Relaxed structures: Cd6Se5Te

Biaxial strain was applied to Cd6Se5Te in the (010) plane. Positive strain is tensile. Indices refer to the conventional cell of the ordered crystal (Cm). On the hexagonal axes of the simpler crystal in which Se and Te aren't told apart, (010) is of the type {11-20}. The atoms and the rest of the lattice relaxed, so that the only stress is the imposed one.

Cd6Se5Te (Cm), relaxed in r2SCAN (VASP):
{"group": "Cm", "cell": {"a": 22.802, "b": 4.394, "c": 7.167, "beta": 90.03}, "sites": [["Cd", "2a", 0.0565, 0.5, 0.5032], ["Cd", "2a", 0.1111, 0, 0.0056], ["Cd", "2a", 0.2214, 0, 0.5034], ["Cd", "2a", 0.2719, 0.5, 0.006], ["Cd", "2a", 0.3885, 0.5, 0.4777], ["Cd", "2a", 0.4506, 0, 0.0048], ["Se", "2a", 0.0592, 0.5, 0.8761], ["Se", "2a", 0.1108, 0, 0.3785], ["Se", "2a", 0.22, 0, 0.8764], ["Se", "2a", 0.2755, 0.5, 0.3775], ["Se", "2a", 0.4466, 0, 0.3746], ["Te", "2a", 0.3878, 0.5, 0.8713]]}

Cd6Se5Te (Cm), relaxed in PBEsol (VASP):
{"group": "Cm", "cell": {"a": 22.604, "b": 4.358, "c": 7.111, "beta": 90.02}, "sites": [["Cd", "2a", 0.0564, 0.5, 0.5033], ["Cd", "2a", 0.1111, 0, 0.0057], ["Cd", "2a", 0.2214, 0, 0.5034], ["Cd", "2a", 0.272, 0.5, 0.0062], ["Cd", "2a", 0.3885, 0.5, 0.478], ["Cd", "2a", 0.4506, 0, 0.0047], ["Se", "2a", 0.0592, 0.5, 0.876], ["Se", "2a", 0.1107, 0, 0.3785], ["Se", "2a", 0.2202, 0, 0.8763], ["Se", "2a", 0.2755, 0.5, 0.3775], ["Se", "2a", 0.4465, 0, 0.3745], ["Te", "2a", 0.3878, 0.5, 0.8711]]}

Cd6Se5Te (Cm), +0.75% biaxial strain in the (010) plane, relaxed in r2SCAN (VASP):
{"group": "Cm", "cell": {"a": 22.965, "b": 4.359, "c": 7.225, "beta": 90.02}, "sites": [["Cd", "2a", 0.0495, 0.5, 0.9943], ["Cd", "2a", 0.1113, 0, 0.5209], ["Cd", "2a", 0.228, 0, 0.9931], ["Cd", "2a", 0.2784, 0.5, 0.4958], ["Cd", "2a", 0.3889, 0.5, 0.9938], ["Cd", "2a", 0.4433, 0, 0.4961], ["Se", "2a", 0.0526, 0.5, 0.6263], ["Se", "2a", 0.2236, 0, 0.6234], ["Se", "2a", 0.2807, 0.5, 0.1245], ["Se", "2a", 0.3883, 0.5, 0.6225], ["Se", "2a", 0.4416, 0, 0.1248], ["Te", "2a", 0.1129, 0, 0.1294]]}

Cd6Se5Te (Cm), +0.75% biaxial strain in the (010) plane, relaxed in PBEsol (VASP):
12
Lattice="-0.0001 -0.0002 4.3223 -7.1644 0.0002 0.0002 0.005 -11.3885 2.1616" pbc="T T T"
Cd -3.431 -8.852 2.16
Te -6.233 -8.814 2.162
Se -2.695 -6.295 2.161
Cd -0.047 -6.195 2.163
Se -6.27 -1.327 2.163
Cd -3.61 -1.289 2.16
Cd -0.036 -10.258 4.322
Se -2.673 -10.189 4.321
Se -6.27 -4.995 4.324
Cd -3.609 -5.045 4.322
Se -2.703 -2.542 4.321
Cd -0.043 -2.529 4.325

Cd6Se5Te (Cm), +1.5% biaxial strain in the (010) plane, relaxed in r2SCAN (VASP):
12
Lattice="0 0 4.3252 -7.2785 -0.0001 0 0.0047 -11.5679 2.1626" pbc="T T T"
Cd -3.494 -8.995 2.162
Te -6.33 -8.937 2.163
Se -2.732 -6.411 2.162
Cd -0.053 -6.291 2.163
Se -6.364 -1.329 2.163
Cd -3.67 -1.311 2.163
Se -2.711 -10.366 4.325
Cd -0.044 -10.419 4.325
Se -6.365 -5.055 4.325
Cd -3.672 -5.127 4.325
Se -2.74 -2.599 4.325
Cd -0.046 -2.567 4.326

Cd6Se5Te (Cm), +1.5% biaxial strain in the (010) plane, relaxed in PBEsol (VASP):
12
Lattice="-0.0002 -0.0001 4.2887 -7.2178 0.0002 0.0003 0.005 -11.4732 2.1446" pbc="T T T"
Te -6.276 -8.863 2.145
Cd -3.466 -8.921 2.143
Se -2.709 -6.359 2.143
Cd -0.053 -6.241 2.146
Se -6.31 -1.317 2.147
Cd -3.64 -1.3 2.143
Se -2.688 -10.28 4.288
Cd -0.043 -10.333 4.289
Cd -3.641 -5.085 4.287
Se -6.312 -5.015 4.29
Se -2.717 -2.578 4.288
Cd -0.047 -2.546 4.291

Cd6Se5Te (Cm), +2.25% biaxial strain in the (010) plane, relaxed in r2SCAN (VASP):
12
Lattice="0 0 4.2937 -7.3323 -0.0001 0 0.0047 -11.6534 2.1469" pbc="T T T"
Cd -3.528 -9.062 2.146
Te -6.373 -8.99 2.147
Se -2.747 -6.473 2.147
Cd -0.058 -6.339 2.147
Se -6.406 -1.322 2.148
Cd -3.701 -1.321 2.147
Se -2.726 -10.457 4.293
Cd -0.051 -10.495 4.294
Cd -3.703 -5.165 4.294
Se -6.407 -5.078 4.294
Se -2.754 -2.633 4.294
Cd -0.049 -2.586 4.295

Cd6Se5Te (Cm), +2.25% biaxial strain in the (010) plane, relaxed in PBEsol (VASP):
12
Lattice="-0.0002 -0.0001 4.2569 -7.2711 0.0002 0.0003 0.005 -11.558 2.1288" pbc="T T T"
Cd -3.5 -8.987 2.126
Te -6.319 -8.915 2.129
Se -2.724 -6.421 2.128
Cd -0.058 -6.289 2.13
Se -6.352 -1.31 2.132
Cd -3.671 -1.31 2.127
Se -2.703 -10.37 4.255
Cd -0.05 -10.408 4.257
Cd -3.672 -5.123 4.256
Se -6.353 -5.038 4.259
Se -2.731 -2.612 4.256
Cd -0.049 -2.566 4.261

Cd6Se5Te (Cm), +2.25% biaxial strain in the (010) plane, other dimensions held, relaxed in r2SCAN (VASP):
12
Lattice="0 0 4.393 -7.3323 -0.0001 0 0.0047 -11.6534 2.1966" pbc="T T T"
Cd -3.521 -9.062 2.197
Te -6.384 -9.017 2.196
Se -2.755 -6.449 2.197
Cd -0.049 -6.338 2.197
Se -6.416 -1.347 2.196
Cd -3.693 -1.32 2.197
Cd -0.043 -10.496 4.393
Se -2.734 -10.431 4.394
Cd -3.692 -5.162 4.393
Se -6.416 -5.104 4.393
Se -2.762 -2.607 4.393
Cd -0.038 -2.588 4.392

Cd6Se5Te (Cm), +2.25% biaxial strain in the (010) plane, other dimensions held, relaxed in PBEsol (VASP):
12
Lattice="-0.0001 0.0001 4.3573 -7.2711 0.0002 0.0001 0.0051 -11.5579 2.1785" pbc="T T T"
Cd -3.493 -8.987 2.179
Te -6.33 -8.943 2.178
Se -2.732 -6.397 2.179
Cd -0.048 -6.289 2.178
Se -6.363 -1.335 2.178
Cd -3.663 -1.308 2.18
Cd -0.042 -10.408 4.357
Se -2.711 -10.344 4.358
Se -6.362 -5.064 4.357
Cd -3.661 -5.119 4.357
Se -2.739 -2.585 4.358
Cd -0.038 -2.567 4.357
